Relaxed structures: Ca2Al2O5

In Ca2Al2O5, one Al atom in 8 (6-fold site) was replaced by Mo or Au. All runs used one cell of 36 atoms, in which the atoms and the lattice relaxed.

Mo substituting for Al (6-fold site) in Ca2Al2O5 (Ima2), 1 in 8, spin-polarized, relaxed in HSE06:
36
Lattice="0.0064 -5.5491 -5.3005 -0.0071 5.5508 -5.3022 7.1277 -2.7843 2.6516" pbc="T T T"
O 3.581 -1.968 -8.645
O 2.027 0.32 -8.073
Al 0.001 0.001 -7.991
Al 3.572 -0.427 -7.745
O 0.163 -1.35 -6.668
O 6.968 -1.41 -6.661
O 3.554 -0.814 -5.991
O 2.037 -3.141 -5.449
O 5.099 -3.1 -5.413
O 1.998 2.437 -5.4
Ca 1.549 -5.392 -5.269
Ca 5.585 -5.356 -5.294
Al 0.009 -2.781 -5.345
Ca 5.592 0.101 -5.308
Ca 1.544 0.176 -5.34
Al 3.549 -2.354 -5.094
O 0.222 -1.522 -4.066
O 6.918 -6.847 -3.961
O 6.971 -1.436 -4.02
O 0.148 4.182 -4.007
O 3.556 -1.976 -3.336
O 5.102 -5.198 -2.759
O 5.116 0.339 -2.794
O 2.108 0.412 -2.811
Ca 5.585 -2.952 -2.694
Al 7.119 -0.001 -2.692
Ca 1.531 2.665 -2.66
Ca 1.546 -2.976 -2.646
Ca 5.575 2.603 -2.613
Al 3.592 -0.427 -2.447
O 6.908 -1.264 -1.413
O 0.211 -1.483 -1.312
O 3.564 -0.807 -0.688
O 5.019 -3.199 -0.17
Mo 7.127 -2.784 -0.056
Al 3.541 -2.357 0.205

Mo substituting for Al (6-fold site) in Ca2Al2O5 (Ima2), 1 in 8, spin-polarized, relaxed in PBEsol:
36
Lattice="0.0097 -5.5451 -5.2837 -0.0102 5.5463 -5.2849 7.1074 -2.7862 2.6427" pbc="T T T"
O 3.572 -1.982 -8.602
O 2.014 0.328 -8.056
Al 3.562 -0.424 -7.717
O 6.941 -1.412 -6.643
O 0.168 -1.348 -6.639
O 3.544 -0.799 -5.955
O 2.023 -3.15 -5.449
O 5.096 -3.11 -5.406
O 1.98 2.422 -5.386
Ca 1.543 -5.389 -5.261
Ca 5.571 -5.356 -5.277
Al 7.106 -2.786 -5.323
Ca 5.581 0.103 -5.289
Ca 1.537 0.17 -5.309
Al 3.541 -2.361 -5.081
O 6.886 -6.852 -3.957
O 0.236 -1.527 -4.038
O 6.944 -1.44 -4
O 0.152 4.175 -3.997
O 3.548 -1.995 -3.312
O 5.104 -5.191 -2.752
O 5.108 0.348 -2.804
O 2.092 0.418 -2.816
Al 7.111 -5.566 -2.685
Ca 5.573 -2.949 -2.672
Al 7.1 -0.005 -2.684
Ca 1.544 -2.976 -2.636
Ca 5.562 2.599 -2.616
Ca 1.519 2.657 -2.648
Al 3.582 -0.426 -2.444
O 6.871 -1.261 -1.394
O 0.228 -1.476 -1.316
O 3.552 -0.794 -0.676
O 5.013 -3.206 -0.182
Mo 7.106 -2.786 -0.061
Al 3.53 -2.36 0.204

Mo substituting for Al (6-fold site) in Ca2Al2O5 (Ima2), 1 in 8, spin-polarized, relaxed in r2SCAN:
36
Lattice="0.0089 -5.5529 -5.2985 -0.0095 5.5545 -5.3 7.1269 -2.7893 2.6505" pbc="T T T"
O 3.582 -1.968 -8.643
O 2.023 0.319 -8.069
Al 0.001 0.001 -7.987
Al 3.571 -0.426 -7.741
O 0.165 -1.351 -6.662
O 6.967 -1.414 -6.658
O 3.552 -0.818 -5.988
O 2.034 -3.147 -5.45
O 5.102 -3.104 -5.411
O 1.989 2.437 -5.392
Ca 1.55 -5.402 -5.272
Ca 5.583 -5.363 -5.29
Al 0.013 -2.783 -5.343
Ca 5.592 0.095 -5.309
Ca 1.545 0.172 -5.331
Al 3.549 -2.361 -5.094
O 0.231 -1.529 -4.061
O 6.912 -6.854 -3.958
O 6.968 -1.442 -4.015
O 0.147 4.186 -4.005
O 3.556 -1.979 -3.335
O 5.107 -5.203 -2.754
O 5.12 0.339 -2.798
O 2.113 0.419 -2.815
Ca 5.583 -2.953 -2.687
Al 7.115 -0.004 -2.691
Ca 1.527 2.67 -2.662
Ca 1.551 -2.977 -2.644
Ca 5.573 2.607 -2.616
Al 3.594 -0.426 -2.45
O 6.897 -1.261 -1.408
O 0.22 -1.486 -1.311
O 3.563 -0.812 -0.691
O 5.012 -3.211 -0.175
Mo 7.126 -2.789 -0.057
Al 3.538 -2.362 0.204

Mo substituting for Al (6-fold site) in Ca2Al2O5 (Ima2), 1 in 8, spin-polarized, relaxed in r2SCAN+D3(BJ)-ATM:
36
Lattice="0.0101 -5.5416 -5.2843 -0.0104 5.5433 -5.2861 7.1072 -2.7851 2.6433" pbc="T T T"
O 3.573 -1.964 -8.618
O 2.018 0.32 -8.05
Al 0 0.001 -7.966
Al 3.563 -0.424 -7.72
O 6.945 -1.412 -6.64
O 0.166 -1.348 -6.644
O 3.542 -0.815 -5.971
O 2.029 -3.145 -5.441
O 5.09 -3.1 -5.398
O 1.98 2.43 -5.377
Ca 1.548 -5.391 -5.257
Ca 5.567 -5.354 -5.278
Al 0.008 -2.777 -5.328
Ca 5.576 0.092 -5.292
Ca 1.541 0.17 -5.315
Al 3.539 -2.358 -5.082
O 0.237 -1.527 -4.05
O 6.947 -1.44 -4.005
O 0.148 4.176 -3.993
O 6.888 -6.841 -3.948
O 3.546 -1.976 -3.326
O 5.107 0.339 -2.793
O 2.109 0.423 -2.812
O 5.097 -5.191 -2.745
Ca 5.568 -2.944 -2.679
Al 7.098 -0.005 -2.683
Ca 1.524 2.666 -2.651
Ca 1.548 -2.972 -2.637
Ca 5.556 2.6 -2.611
Al 3.585 -0.425 -2.444
O 6.872 -1.26 -1.405
O 0.225 -1.482 -1.306
O 3.553 -0.81 -0.689
O 4.996 -3.211 -0.177
Mo 7.106 -2.785 -0.058
Al 3.527 -2.359 0.203

Au substituting for Al (6-fold site) in Ca2Al2O5 (Ima2), 1 in 8, relaxed in HSE06:
36
Lattice="0.0461 -5.4666 -5.2662 -0.0349 5.4898 -5.2902 7.2883 -2.7983 2.6375" pbc="T T T"
O 0.12 -1.309 -9.219
O 3.729 -1.896 -8.717
O 2.181 0.358 -8.045
Al 3.724 -0.404 -7.737
O 0.187 -1.362 -6.613
O 7.131 -1.396 -6.582
O 3.661 -0.912 -6.032
O 2.05 -3.11 -5.382
O 5.2 -3.122 -5.347
Al 7.199 -2.796 -5.253
Al 0.056 -2.727 -5.294
Ca 5.655 0.094 -5.297
Ca 1.697 0.223 -5.28
O 1.832 2.561 -5.333
Ca 5.719 -5.375 -5.22
Ca 1.625 -5.371 -5.114
Al 3.619 -2.384 -5.059
O 7.14 -1.472 -3.963
O 0.305 -1.406 -3.998
O 7.065 -6.907 -3.892
O 3.64 -1.962 -3.33
O 2.593 0.691 -3.127
O 5.358 -5.237 -2.735
Al 7.241 -0.049 -2.656
O 5.378 0.235 -2.747
Ca 1.618 2.666 -2.685
Ca 5.662 -2.956 -2.591
Ca 1.612 -2.938 -2.597
Au 0.022 0.008 -2.643
Al 3.757 -0.38 -2.499
Ca 5.623 2.556 -2.549
O 0.232 -1.394 -1.312
O 7.034 -1.344 -1.312
O 3.599 -0.776 -0.746
O 4.667 -3.448 -0.51
Al 3.511 -2.368 0.118

Au substituting for Al (6-fold site) in Ca2Al2O5 (Ima2), 1 in 8, relaxed in PBEsol:
36
Lattice="0.0512 -5.4752 -5.2724 -0.0404 5.4756 -5.2728 7.2613 -2.7985 2.6289" pbc="T T T"
O 0.124 -1.309 -9.241
O 3.712 -1.922 -8.7
O 2.102 0.31 -8.028
Al 0.014 -0.011 -7.882
Ca 5.628 -2.913 -7.751
Al 3.687 -0.413 -7.729
O 0.211 -1.409 -6.63
O 7.104 -1.384 -6.552
O 3.641 -0.913 -6.015
O 5.178 -3.151 -5.355
O 2.032 -3.137 -5.379
Al 0.072 -2.74 -5.292
Ca 5.636 0.077 -5.288
Ca 1.701 0.211 -5.252
O 1.821 2.53 -5.291
Ca 1.614 -5.389 -5.176
Ca 5.693 -5.372 -5.191
Al 3.605 -2.405 -5.059
O 0.319 -1.38 -4.032
O 7.127 -1.511 -3.931
O 7.006 -6.965 -3.849
O 3.631 -1.98 -3.321
O 2.561 0.687 -3.119
O 5.331 -5.229 -2.761
O 5.357 0.261 -2.802
Al 7.207 -0.059 -2.656
Ca 1.599 2.654 -2.707
Ca 5.656 -2.965 -2.608
Ca 1.618 -2.934 -2.612
Al 3.747 -0.383 -2.5
O 0.32 -1.436 -1.351
O 6.944 -1.308 -1.277
O 3.597 -0.77 -0.738
O 4.634 -3.484 -0.561
Au 7.261 -2.798 -0.006
Al 3.513 -2.378 0.113

Au substituting for Al (6-fold site) in Ca2Al2O5 (Ima2), 1 in 8, relaxed in r2SCAN:
36
Lattice="0.0533 -5.4725 -5.2704 -0.0399 5.4921 -5.2905 7.2802 -2.8077 2.6361" pbc="T T T"
O 0.122 -1.311 -9.227
O 3.729 -1.895 -8.728
O 2.162 0.344 -8.042
Al 3.717 -0.406 -7.741
O 0.196 -1.37 -6.618
O 7.125 -1.402 -6.58
O 3.657 -0.923 -6.038
O 2.046 -3.123 -5.39
O 5.196 -3.137 -5.348
Al 7.217 -2.807 -5.257
Al 0.064 -2.731 -5.295
Ca 5.652 0.083 -5.301
Ca 1.701 0.217 -5.28
O 1.824 2.557 -5.32
Ca 5.711 -5.387 -5.216
Ca 1.627 -5.385 -5.135
Al 3.616 -2.397 -5.066
O 7.136 -1.488 -3.959
O 0.326 -1.408 -4.008
O 7.04 -6.926 -3.881
O 3.637 -1.966 -3.337
O 2.593 0.699 -3.131
O 5.372 0.233 -2.764
O 5.359 -5.242 -2.733
Al 7.23 -0.058 -2.657
Ca 1.61 2.671 -2.691
Ca 5.661 -2.959 -2.599
Ca 1.62 -2.938 -2.597
Au 0.019 0.006 -2.64
Al 3.753 -0.383 -2.505
Ca 5.602 2.554 -2.541
O 0.262 -1.409 -1.313
O 7.004 -1.339 -1.309
O 3.594 -0.784 -0.754
O 4.651 -3.469 -0.526
Al 3.51 -2.376 0.115

Au substituting for Al (6-fold site) in Ca2Al2O5 (Ima2), 1 in 8, relaxed in r2SCAN+D3(BJ)-ATM:
36
Lattice="0.054 -5.4625 -5.2591 -0.0414 5.4789 -5.2761 7.2568 -2.8026 2.6294" pbc="T T T"
O 0.125 -1.312 -9.205
O 3.715 -1.895 -8.705
O 2.135 0.333 -8.018
Al 3.698 -0.406 -7.721
O 0.202 -1.368 -6.599
O 7.102 -1.402 -6.564
O 3.642 -0.922 -6.022
O 2.038 -3.122 -5.38
O 5.177 -3.135 -5.337
Al 0.066 -2.728 -5.282
Ca 5.634 0.076 -5.286
Ca 1.697 0.216 -5.261
O 1.818 2.547 -5.305
Ca 5.691 -5.373 -5.201
Al 7.224 -2.803 -5.246
Ca 1.623 -5.377 -5.136
Al 3.604 -2.396 -5.055
O 0.326 -1.408 -3.998
O 7.013 -6.913 -3.872
O 7.114 -1.486 -3.95
O 3.624 -1.964 -3.329
O 2.58 0.697 -3.118
O 5.354 0.237 -2.764
O 5.338 -5.229 -2.733
Ca 1.602 2.664 -2.681
Ca 5.645 -2.955 -2.602
Ca 1.618 -2.928 -2.588
Al 7.206 -0.059 -2.65
Au 0.013 0.006 -2.634
Al 3.742 -0.383 -2.498
Ca 5.579 2.55 -2.521
O 0.271 -1.406 -1.311
O 6.971 -1.337 -1.307
O 3.585 -0.783 -0.75
O 4.633 -3.47 -0.533
Al 3.503 -2.374 0.115
